Trigonal Pb2Hg4SSe5 from first principles

This crystal was derived from Pb2Cd4SSe5 (P3m1; itself made from CdSe by substitution) by replacing Cd by Hg.

HSE06: hybrid DFT (VASP), gave the structure
r2SCAN: meta-GGA DFT (VASP), relaxed for itself
PET-OMat-S: machine-learned potential, relaxed for itself

Computing times, on virtual CPUs of a shared Intel Xeon server
Method | k-points | One run
HSE06 (VASP) | 4×4×1 | 8 min on 12 CPUs
r2SCAN (VASP) | 6×6×1 | 4.1 min on 4 CPUs
r2SCAN+rVV10 (VASP) | 6×6×1 | 7.6 min on 16 CPUs
B3PW91 (VASP) | 4×4×1 | 3.6 min on 16 CPUs
PET-OMat-S | n/a | under 1 s on 1 CPU
One run is the wall time to compute the 12-atom cell from scratch, at fixed geometry with those k-points, plus any analysis of its bands, orbitals and charges, which differs between methods. Semilocal runs correct the energies, forces and stresses of HSE06 (VASP) for a coarse k-mesh, and a single run's time leaves them out.

A machine-learned potential finds that this structure, once disturbed, distorts and gains at least 26 meV per atom. Spin-orbit coupling is left out of the properties listed below, though the crystal holds Hg and Pb. The formation energy's elemental references include the S8 molecule. The HSE06 k-mesh is coarse, which can put its gap about 0.05 eV off.

data_Pb2Hg4SSe5
_symmetry_space_group_name_H-M 'P3m1'
_symmetry_Int_Tables_number 156
_cell_length_a 4.358
_cell_length_b 4.358
_cell_length_c 23.234
_cell_angle_alpha 90
_cell_angle_beta 90
_cell_angle_gamma 120
loop_
_atom_site_label
_atom_site_fract_x
_atom_site_fract_y
_atom_site_fract_z
S1 0.3333 0.6667 0.4874
Se1 0.6667 0.3333 0.293
Se2 0.3333 0.6667 0.098
Se3 0.6667 0.3333 0.6353
Se4 0.6667 0.3333 0.9437
Se5 0.3333 0.6667 0.7894
Hg1 0.6667 0.3333 0.517
Hg2 0.3333 0.6667 0.6709
Hg3 0.6667 0.3333 0.8252
Hg4 0.3333 0.6667 0.9792
Pb1 0.6667 0.3333 0.1578
Pb2 0.3333 0.6667 0.3547

Property | Method and value
Band gap (eV) | HSE06 gives 0.55, r2SCAN gives 0.16
Formation energy (eV/atom) | HSE06 gives −0.313, r2SCAN gives −0.290, PET-OMat-S gives −0.241
Volume per atom (Å³) | HSE06 gives 31.85, r2SCAN gives 31.87, PET-OMat-S gives 32.99
Harmonic-mean electron mass (m_e) | HSE06 gives 0.106

At 0 K, PET-OMat-S finds a vibration that is very soft or unstable.